Crystal record: InGa4BSb6 (P3m1)

This crystal was modelled from InGa4BP6 (P3m1; itself made from GaP by substitution) by replacing P by Sb.

We optimised the atoms and lattice with plane-wave r2SCAN in our DFT code, keeping the symmetry. For comparison we relaxed it with PBEsol (our DFT code) and the machine-learned potential PET-MAD-S 1.6+D3(BJ).

Computing times, on virtual CPUs of a shared AMD EPYC server
Method | k-points | One run
r2SCAN (our DFT code) | 7×7×1 | 54 s on 1 CPU
r2SCAN (VASP) | 7×7×1 | not given
PBEsol (our DFT code) | 7×7×1 | 35 s on 1 CPU
r2SCAN+D3(BJ) (our DFT code) | 7×7×1 | 28 s on 1 CPU
TASK (VASP) | 7×7×1 | not given
r2SCAN0 (VASP) | 4×4×1 | not given
HSE06 (VASP) | 4×4×1 | not given
PET-MAD-S 1.6+D3(BJ) | n/a | under 1 s on 1 CPU
One run is the wall time to compute the 12-atom cell from scratch, at fixed geometry with those k-points, plus any analysis of its bands, orbitals and charges, which differs between methods.

The hardness isn't simulated, but is estimated as 0.151 times the shear modulus, by Teter's empirical rule. In tests on known covalent crystals, that was typically within 20% of the measured hardness, and at times 50% off. It leaves out the hardening of real samples by alloying, dopants and other defects.

The crystal is trigonal (P3m1). Its primitive cell in extended XYZ format, in Å:
12
Lattice="4.2892 0 0 -2.1446 3.7145 0 0 0 21.1349" pbc="T T T"
B 0 0 21.126
Sb 0 0 2.274
Sb 0 2.476 5.81
Sb 2.145 1.238 9.796
Sb 0 0 13.353
Sb 0 2.476 16.907
Sb 2.145 1.238 20.458
Ga 0 2.476 3.176
Ga 0 0 10.707
Ga 0 2.476 14.26
Ga 2.145 1.238 17.811
In 2.145 1.238 6.983

Formation energy (eV/atom): r2SCAN gives −0.031, PBEsol gives 0.077, PET-MAD-S 1.6+D3(BJ) gives −0.023
Volume per atom (Å³): r2SCAN gives 28.06, PBEsol gives 27.65, PET-MAD-S 1.6+D3(BJ) gives 27.50
Bulk modulus (GPa): PBEsol gives 53, PET-MAD-S 1.6+D3(BJ) gives 54
Vickers hardness estimate (GPa): PBEsol gives 4.4, PET-MAD-S 1.6+D3(BJ) gives 4.6

It has no band gap in r2SCAN. r2SCAN0 typically makes a semiconductor's gap 0.7 eV too wide. The hybrid r2SCAN0 in the program VASP disagrees on the band gap, giving 0.60 eV.

At 0 K, r2SCAN finds no imaginary vibration at the zone centre.